Relaxed structures: MgPd2Ga

In MgPd2Ga, one Ga atom in 8 was replaced by Li, Zn or Cd. All runs used one cell of 32 atoms, in which the atoms and the lattice relaxed.

MgPd2Ga (P4/mmm), relaxed in r2SCAN:
{"group": "P4/mmm", "cell": {"a": 4.322, "c": 3.192}, "sites": [["Ga", "1c", 0.5, 0.5, 0], ["Mg", "1a", 0, 0, 0], ["Pd", "2e", 0, 0.5, 0.5]]}

MgPd2Ga (P4/mmm), relaxed in PBEsol:
{"group": "P4/mmm", "cell": {"a": 4.224, "c": 3.302}, "sites": [["Ga", "1c", 0.5, 0.5, 0], ["Mg", "1a", 0, 0, 0], ["Pd", "2e", 0, 0.5, 0.5]]}

MgPd2Ga (P4/mmm), relaxed in HISS:
{"group": "P4/mmm", "cell": {"a": 4.394, "c": 3.088}, "sites": [["Ga", "1c", 0.5, 0.5, 0], ["Mg", "1a", 0, 0, 0], ["Pd", "2e", 0, 0.5, 0.5]]}

MgPd2Ga (P4/mmm), relaxed in HSE06:
{"group": "P4/mmm", "cell": {"a": 4.395, "c": 3.107}, "sites": [["Ga", "1c", 0.5, 0.5, 0], ["Mg", "1a", 0, 0, 0], ["Pd", "2e", 0, 0.5, 0.5]]}

Li substituting for Ga in MgPd2Ga (P4/mmm), 1 in 8, relaxed in r2SCAN:
{"group": "I4/mmm", "cell": {"a": 8.428, "c": 13.406}, "sites": [["Ga", "2a", 0, 0, 0], ["Ga", "4c", 0, 0.5, 0], ["Ga", "4d", 0, 0.5, 0.25], ["Ga", "4e", 0, 0, 0.2578], ["Li", "2b", 0, 0, 0.5], ["Mg", "8f", 0.25, 0.25, 0.25], ["Mg", "8h", 0.2465, 0.2465, 0.5], ["Pd", "16n", 0, 0.2473, 0.1244], ["Pd", "16n", 0, 0.2553, 0.3725]]}

Li substituting for Ga in MgPd2Ga (P4/mmm), 1 in 8, relaxed in PBEsol:
{"group": "I4/mmm", "cell": {"a": 8.266, "c": 13.741}, "sites": [["Ga", "2a", 0, 0, 0], ["Ga", "4c", 0, 0.5, 0], ["Ga", "4d", 0, 0.5, 0.25], ["Ga", "4e", 0, 0, 0.2561], ["Li", "2b", 0, 0, 0.5], ["Mg", "8f", 0.25, 0.25, 0.25], ["Mg", "8h", 0.2459, 0.2459, 0.5], ["Pd", "16n", 0, 0.2476, 0.1246], ["Pd", "16n", 0, 0.2543, 0.3724]]}

Li substituting for Ga in MgPd2Ga (P4/mmm), 1 in 8, relaxed in HISS (doubtful: it relaxed to a cell whose proportions differ from the given one's by over 8%):
{"group": "I4/mmm", "cell": {"a": 8.715, "c": 12.569}, "sites": [["Ga", "2a", 0, 0, 0], ["Ga", "4c", 0, 0.5, 0], ["Ga", "4d", 0, 0.5, 0.25], ["Ga", "4e", 0, 0, 0.2584], ["Li", "2b", 0, 0, 0.5], ["Mg", "8f", 0.25, 0.25, 0.25], ["Mg", "8h", 0.2472, 0.2472, 0.5], ["Pd", "16n", 0, 0.2469, 0.1245], ["Pd", "16n", 0, 0.2571, 0.3727]]}

Li substituting for Ga in MgPd2Ga (P4/mmm), 1 in 8, relaxed in HSE06 (doubtful: it relaxed to a cell whose proportions differ from the given one's by over 8%):
{"group": "I4/mmm", "cell": {"a": 8.697, "c": 12.689}, "sites": [["Ga", "2a", 0, 0, 0], ["Ga", "4c", 0, 0.5, 0], ["Ga", "4d", 0, 0.5, 0.25], ["Ga", "4e", 0, 0, 0.2584], ["Li", "2b", 0, 0, 0.5], ["Mg", "8f", 0.25, 0.25, 0.25], ["Mg", "8h", 0.2463, 0.2463, 0.5], ["Pd", "16n", 0, 0.2471, 0.124], ["Pd", "16n", 0, 0.2567, 0.3723]]}

Zn substituting for Ga in MgPd2Ga (P4/mmm), 1 in 8, relaxed in r2SCAN:
{"group": "I4/mmm", "cell": {"a": 8.61, "c": 12.849}, "sites": [["Ga", "2b", 0, 0, 0.5], ["Ga", "4c", 0, 0.5, 0], ["Ga", "4d", 0, 0.5, 0.25], ["Ga", "4e", 0, 0, 0.2474], ["Mg", "8f", 0.25, 0.25, 0.25], ["Mg", "8h", 0.2481, 0.2481, 0], ["Pd", "16n", 0, 0.249, 0.3754], ["Pd", "16n", 0, 0.2519, 0.1261], ["Zn", "2a", 0, 0, 0]]}

Zn substituting for Ga in MgPd2Ga (P4/mmm), 1 in 8, relaxed in PBEsol (doubtful: it relaxed to a cell whose proportions differ from the given one's by over 8%):
{"group": "I4/mmm", "cell": {"a": 8.314, "c": 13.594}, "sites": [["Ga", "2a", 0, 0, 0], ["Ga", "4c", 0, 0.5, 0], ["Ga", "4d", 0, 0.5, 0.25], ["Ga", "4e", 0, 0, 0.2514], ["Mg", "8f", 0.25, 0.25, 0.25], ["Mg", "8h", 0.2476, 0.2476, 0.5], ["Pd", "16n", 0, 0.2493, 0.1244], ["Pd", "16n", 0, 0.2511, 0.3737], ["Zn", "2b", 0, 0, 0.5]]}

Zn substituting for Ga in MgPd2Ga (P4/mmm), 1 in 8, relaxed in HISS:
{"group": "I4/mmm", "cell": {"a": 8.745, "c": 12.479}, "sites": [["Ga", "2a", 0, 0, 0], ["Ga", "4c", 0, 0.5, 0], ["Ga", "4d", 0, 0.5, 0.25], ["Ga", "4e", 0, 0, 0.2532], ["Mg", "8f", 0.25, 0.25, 0.25], ["Mg", "8h", 0.2483, 0.2483, 0.5], ["Pd", "16n", 0, 0.2487, 0.1246], ["Pd", "16n", 0, 0.2533, 0.3736], ["Zn", "2b", 0, 0, 0.5]]}

Zn substituting for Ga in MgPd2Ga (P4/mmm), 1 in 8, relaxed in HSE06:
{"group": "I4/mmm", "cell": {"a": 8.74, "c": 12.569}, "sites": [["Ga", "2a", 0, 0, 0], ["Ga", "4c", 0, 0.5, 0], ["Ga", "4d", 0, 0.5, 0.25], ["Ga", "4e", 0, 0, 0.2531], ["Mg", "8f", 0.25, 0.25, 0.25], ["Mg", "8h", 0.248, 0.248, 0.5], ["Pd", "16n", 0, 0.2488, 0.1244], ["Pd", "16n", 0, 0.253, 0.3734], ["Zn", "2b", 0, 0, 0.5]]}

Cd substituting for Ga in MgPd2Ga (P4/mmm), 1 in 8, relaxed in r2SCAN:
{"group": "I4/mmm", "cell": {"a": 8.693, "c": 12.78}, "sites": [["Cd", "2b", 0, 0, 0.5], ["Ga", "2a", 0, 0, 0], ["Ga", "4c", 0, 0.5, 0], ["Ga", "4d", 0, 0.5, 0.25], ["Ga", "4e", 0, 0, 0.2529], ["Mg", "8f", 0.25, 0.25, 0.25], ["Mg", "8h", 0.2473, 0.2473, 0.5], ["Pd", "16n", 0, 0.2473, 0.1233], ["Pd", "16n", 0, 0.2592, 0.3695]]}

Cd substituting for Ga in MgPd2Ga (P4/mmm), 1 in 8, relaxed in PBEsol:
{"group": "I4/mmm", "cell": {"a": 8.442, "c": 13.37}, "sites": [["Cd", "2a", 0, 0, 0], ["Ga", "2b", 0, 0, 0.5], ["Ga", "4c", 0, 0.5, 0], ["Ga", "4d", 0, 0.5, 0.25], ["Ga", "4e", 0, 0, 0.2472], ["Mg", "8f", 0.25, 0.25, 0.25], ["Mg", "8h", 0.2485, 0.2485, 0], ["Pd", "16n", 0, 0.2476, 0.3752], ["Pd", "16n", 0, 0.2578, 0.1297]]}

Cd substituting for Ga in MgPd2Ga (P4/mmm), 1 in 8, relaxed in HISS:
{"group": "I4/mmm", "cell": {"a": 8.766, "c": 12.59}, "sites": [["Cd", "2a", 0, 0, 0], ["Ga", "2b", 0, 0, 0.5], ["Ga", "4c", 0, 0.5, 0], ["Ga", "4d", 0, 0.5, 0.25], ["Ga", "4e", 0, 0, 0.2468], ["Mg", "8f", 0.25, 0.25, 0.25], ["Mg", "8h", 0.2473, 0.2473, 0], ["Pd", "16n", 0, 0.2468, 0.3768], ["Pd", "16n", 0, 0.2604, 0.1305]]}

Cd substituting for Ga in MgPd2Ga (P4/mmm), 1 in 8, relaxed in HSE06:
{"group": "I4/mmm", "cell": {"a": 8.766, "c": 12.662}, "sites": [["Cd", "2b", 0, 0, 0.5], ["Ga", "2a", 0, 0, 0], ["Ga", "4c", 0, 0.5, 0], ["Ga", "4d", 0, 0.5, 0.25], ["Ga", "4e", 0, 0, 0.2528], ["Mg", "8f", 0.25, 0.25, 0.25], ["Mg", "8h", 0.2467, 0.2467, 0.5], ["Pd", "16n", 0, 0.2471, 0.1228], ["Pd", "16n", 0, 0.2599, 0.369]]}
